Relaxed structures: CrAu12In3

In CrAu12In3, one In atom in 6 (site 1 of 2) was replaced by Ag or Cd. All runs used one cell of 32 atoms, in which the atoms and the lattice relaxed.

Ag substituting for In (site 1 of 2) in CrAu12In3 (P4/mmm), 1 in 6, spin-polarized, relaxed in r2SCAN:
{"group": "I4/mmm", "cell": {"a": 5.825, "c": 33.865}, "sites": [["Ag", "2a", 0, 0, 0], ["Au", "4c", 0, 0.5, 0], ["Au", "4d", 0, 0.5, 0.25], ["Au", "8g", 0, 0.5, 0.126], ["Au", "16m", 0.2491, 0.2491, 0.0627], ["Au", "16m", 0.25, 0.25, 0.3097], ["Cr", "4e", 0, 0, 0.25], ["In", "2b", 0, 0, 0.5], ["In", "4e", 0, 0, 0.1267], ["In", "4e", 0, 0, 0.3732]]}

Ag substituting for In (site 1 of 2) in CrAu12In3 (P4/mmm), 1 in 6, spin-polarized, relaxed in PBEsol:
{"group": "I4/mmm", "cell": {"a": 5.788, "c": 33.295}, "sites": [["Ag", "2a", 0, 0, 0], ["Au", "4c", 0, 0.5, 0], ["Au", "4d", 0, 0.5, 0.25], ["Au", "8g", 0, 0.5, 0.1263], ["Au", "16m", 0.2488, 0.2488, 0.0628], ["Au", "16m", 0.2498, 0.2498, 0.3095], ["Cr", "4e", 0, 0, 0.2499], ["In", "2b", 0, 0, 0.5], ["In", "4e", 0, 0, 0.1269], ["In", "4e", 0, 0, 0.3733]]}

Cd substituting for In (site 1 of 2) in CrAu12In3 (P4/mmm), 1 in 6, spin-polarized, relaxed in r2SCAN:
{"group": "I4/mmm", "cell": {"a": 5.854, "c": 33.663}, "sites": [["Au", "4c", 0, 0.5, 0], ["Au", "4d", 0, 0.5, 0.25], ["Au", "8g", 0, 0.5, 0.1263], ["Au", "16m", 0.2496, 0.2496, 0.0631], ["Au", "16m", 0.2498, 0.2498, 0.1904], ["Cd", "2a", 0, 0, 0], ["Cr", "4e", 0, 0, 0.2501], ["In", "2b", 0, 0, 0.5], ["In", "4e", 0, 0, 0.1271], ["In", "4e", 0, 0, 0.3725]]}

Cd substituting for In (site 1 of 2) in CrAu12In3 (P4/mmm), 1 in 6, spin-polarized, relaxed in PBEsol:
{"group": "I4/mmm", "cell": {"a": 5.806, "c": 33.232}, "sites": [["Au", "4c", 0, 0.5, 0], ["Au", "4d", 0, 0.5, 0.25], ["Au", "8g", 0, 0.5, 0.1266], ["Au", "16m", 0.2495, 0.2495, 0.0633], ["Au", "16m", 0.25, 0.25, 0.3093], ["Cd", "2a", 0, 0, 0], ["Cr", "4e", 0, 0, 0.25], ["In", "2b", 0, 0, 0.5], ["In", "4e", 0, 0, 0.1273], ["In", "4e", 0, 0, 0.3726]]}
